Relaxed structures: SrAsH

One point defect at a time was put into SrAsH: H vacancy; O interstitial. The perfect cell has 48 atoms. Its lattice was held, and the atoms relaxed.

SrAsH (R3m), relaxed in r2SCAN+D3(BJ)-ATM:
{"group": "R3m", "cell": {"a": 4.738, "c": 10.177}, "sites": [["As", "3a", 0, 0, 0.4997], ["H", "3a", 0, 0, 0.3485], ["Sr", "3a", 0, 0, 0.9994]]}

A neutral H vacancy in SrAsH (R3m), 48-atom cell, spin-polarized, relaxed in r2SCAN:
{"group": "R3m", "cell": {"a": 19.051, "c": 10.246}, "sites": [["As", "3a", 0, 0, 0.4935], ["As", "9b", 0.0005, 0.5003, 0.4994], ["As", "9b", 0.0835, 0.1669, 0.1651], ["As", "9b", 0.1678, 0.0839, 0.835], ["As", "18c", 0.0836, 0.4169, 0.1666], ["H", "9b", 0.0025, 0.5012, 0.3492], ["H", "9b", 0.0842, 0.1683, 0.0148], ["H", "9b", 0.1672, 0.0836, 0.6847], ["H", "18c", 0.0847, 0.4167, 0.0164], ["Sr", "3a", 0, 0, 0.9995], ["Sr", "9b", 0.0004, 0.5002, 0.9993], ["Sr", "9b", 0.081, 0.162, 0.6635], ["Sr", "9b", 0.1634, 0.0817, 0.3327], ["Sr", "18c", 0.0831, 0.4163, 0.6657]]}

A neutral H vacancy in SrAsH (R3m), 48-atom cell, spin-polarized, relaxed in PBEsol:
{"group": "R3m", "cell": {"a": 18.816, "c": 10.021}, "sites": [["As", "3a", 0, 0, 0.506], ["As", "9b", 0.0841, 0.1683, 0.1623], ["As", "9b", 0.1671, 0.3342, 0.8325], ["As", "9b", 0.1672, 0.0836, 0.8345], ["As", "18c", 0.0001, 0.2493, 0.4983], ["H", "9b", 0.0834, 0.1669, 0.3185], ["H", "9b", 0.168, 0.336, 0.9886], ["H", "9b", 0.1707, 0.0853, 0.9906], ["H", "18c", 0.0013, 0.2497, 0.6543], ["Sr", "3a", 0, 0, 0.9977], ["Sr", "9b", 0.0816, 0.1631, 0.6658], ["Sr", "9b", 0.1611, 0.0805, 0.3337], ["Sr", "9b", 0.1669, 0.3338, 0.3314], ["Sr", "18c", 0.0002, 0.2509, 0.9984]]}

A neutral H vacancy in SrAsH (R3m), 48-atom cell, spin-polarized, relaxed in r2SCAN+D3(BJ)-ATM:
{"group": "R3m", "cell": {"a": 18.953, "c": 10.177}, "sites": [["As", "3a", 0, 0, 0.4939], ["As", "9b", 0.0006, 0.5003, 0.4996], ["As", "9b", 0.0835, 0.1669, 0.1653], ["As", "9b", 0.1679, 0.0839, 0.8352], ["As", "18c", 0.0836, 0.4169, 0.1668], ["H", "9b", 0.0024, 0.5012, 0.3485], ["H", "9b", 0.0842, 0.1684, 0.014], ["H", "9b", 0.1671, 0.0836, 0.684], ["H", "18c", 0.0846, 0.4167, 0.0157], ["Sr", "3a", 0, 0, 0.9999], ["Sr", "9b", 0.0003, 0.5002, 0.9998], ["Sr", "9b", 0.0811, 0.1621, 0.664], ["Sr", "9b", 0.1635, 0.0818, 0.3331], ["Sr", "18c", 0.083, 0.4162, 0.6662]]}

A neutral O interstitial in SrAsH (R3m), 48-atom cell, relaxed in r2SCAN:
49
Lattice="0 0 -10.2459 0 10.999 -3.4153 9.5255 -5.4995 -3.4153" pbc="T T T"
As 7.153 4.119 -15.369
As 9.448 0.01 -15.322
As 4.736 8.162 -15.32
H 9.382 -0.034 -13.784
H 7.102 4.106 -13.827
H 4.737 8.205 -13.783
Sr 7.078 -1.422 -13.601
Sr 9.443 2.737 -13.57
Sr 7.092 6.828 -13.62
Sr 2.307 6.867 -13.597
As 9.474 -2.774 -11.892
As 7.013 1.333 -11.912
As 4.665 5.436 -11.914
As 9.464 5.503 -11.84
As 2.315 9.577 -11.792
O 2.299 -0.037 -11.402
H 3.463 2.237 -11.258
H 9.478 -2.768 -10.353
H 6.969 1.334 -10.376
H 4.718 5.408 -10.375
H 9.407 5.532 -10.302
H 2.329 9.468 -10.259
Sr 4.52 -0.071 -10.22
Sr 0.124 -0.017 -10.216
Sr 9.415 -0.006 -10.192
Sr 7.074 4.078 -10.182
Sr 4.708 8.192 -10.169
Sr 2.255 4.236 -10.072
As 7.001 -1.391 -8.537
As 4.658 2.73 -8.512
As 9.432 2.681 -8.494
As 7.143 6.832 -8.495
As 2.308 6.898 -8.427
H 6.998 -1.371 -6.995
H 4.64 2.698 -6.971
H 9.413 2.734 -6.957
H 7.146 6.832 -6.958
Sr 9.352 -2.661 -6.872
H 2.309 6.831 -6.893
Sr 7.061 1.351 -6.814
Sr 4.728 5.477 -6.788
Sr 2.314 1.337 -6.72
Sr 2.351 9.633 -6.664
As 4.731 -0.05 -5.087
As 2.31 4.139 -5.087
H 4.761 0.019 -3.55
Sr 4.795 2.758 -3.515
H 2.334 4.122 -3.547
As 2.286 1.646 -1.851

A neutral O interstitial in SrAsH (R3m), 48-atom cell, relaxed in PBEsol:
49
Lattice="0 0 -10.0213 0 10.8633 -3.3404 9.4079 -5.4316 -3.3404" pbc="T T T"
H 7.013 4.056 -13.488
H 9.262 -0.028 -13.437
H 4.689 8.104 -13.434
Sr 9.324 2.703 -13.291
Sr 7.008 6.741 -13.344
Sr 2.278 6.789 -13.319
As 6.922 1.314 -11.663
As 4.607 5.362 -11.67
As 9.356 -2.739 -11.645
As 9.35 5.437 -11.587
As 2.286 9.46 -11.534
O 2.269 -0.052 -11.156
H 3.465 2.227 -11.036
H 9.357 -2.733 -10.081
H 6.889 1.312 -10.102
H 4.658 5.334 -10.105
Sr 4.467 -0.064 -10.021
Sr 0.116 -0.013 -10.011
Sr 9.298 -0.007 -9.992
Sr 6.984 4.024 -9.983
H 9.247 5.48 -10.028
Sr 4.652 8.083 -9.97
H 2.302 9.345 -9.977
Sr 2.225 4.183 -9.884
As 6.907 -1.376 -8.371
As 9.316 2.649 -8.321
As 4.6 2.699 -8.349
As 7.058 6.744 -8.32
As 2.278 6.812 -8.252
H 6.903 -1.349 -6.804
H 4.577 2.664 -6.783
H 9.288 2.695 -6.759
H 7.048 6.742 -6.758
Sr 9.232 -2.623 -6.742
Sr 6.97 1.333 -6.694
Sr 4.669 5.408 -6.664
H 2.28 6.739 -6.693
Sr 2.284 1.324 -6.587
Sr 2.327 9.515 -6.549
As 4.677 -0.057 -4.996
As 9.326 0.016 -4.979
As 2.282 4.09 -4.985
As 7.07 4.067 -5.033
As 4.68 8.059 -4.976
Sr 4.74 2.724 -3.465
H 4.735 0.03 -3.437
H 2.309 4.078 -3.419
Sr 6.992 -1.408 -3.305
As 2.258 1.63 -1.86

A neutral O interstitial in SrAsH (R3m), 48-atom cell, relaxed in r2SCAN+D3(BJ)-ATM:
49
Lattice="0 0 -10.1773 0 10.9422 -3.3924 9.4763 -5.4711 -3.3924" pbc="T T T"
As 9.399 0.011 -15.222
As 4.713 8.12 -15.221
H 9.334 -0.032 -13.684
H 7.066 4.085 -13.727
H 4.71 8.164 -13.683
Sr 7.042 -1.415 -13.514
Sr 9.393 2.722 -13.482
Sr 2.295 6.836 -13.511
Sr 7.055 6.793 -13.531
As 9.425 -2.76 -11.814
As 6.975 1.326 -11.834
As 4.64 5.408 -11.837
As 9.415 5.473 -11.763
As 2.302 9.529 -11.713
O 2.287 -0.043 -11.324
H 3.459 2.226 -11.197
H 9.427 -2.753 -10.275
H 6.936 1.327 -10.298
H 4.693 5.381 -10.298
Sr 4.503 -0.068 -10.154
H 9.358 5.503 -10.225
H 2.316 9.417 -10.181
Sr 0.116 -0.016 -10.148
Sr 9.366 -0.006 -10.129
Sr 7.036 4.057 -10.119
Sr 4.684 8.148 -10.106
Sr 2.244 4.212 -10.012
As 6.964 -1.384 -8.482
As 4.634 2.715 -8.457
As 9.382 2.669 -8.44
As 7.107 6.797 -8.439
As 2.296 6.861 -8.372
H 6.962 -1.363 -6.941
H 4.616 2.684 -6.917
H 9.367 2.722 -6.903
H 7.106 6.797 -6.903
Sr 9.305 -2.648 -6.831
Sr 7.024 1.344 -6.773
H 2.297 6.795 -6.838
Sr 2.301 1.33 -6.678
Sr 4.704 5.449 -6.748
Sr 2.339 9.582 -6.63
As 4.707 -0.051 -5.054
As 2.298 4.119 -5.055
As 7.116 4.098 -5.091
H 4.738 0.018 -3.518
Sr 4.768 2.744 -3.496
H 2.322 4.104 -3.515
As 2.271 1.637 -1.844
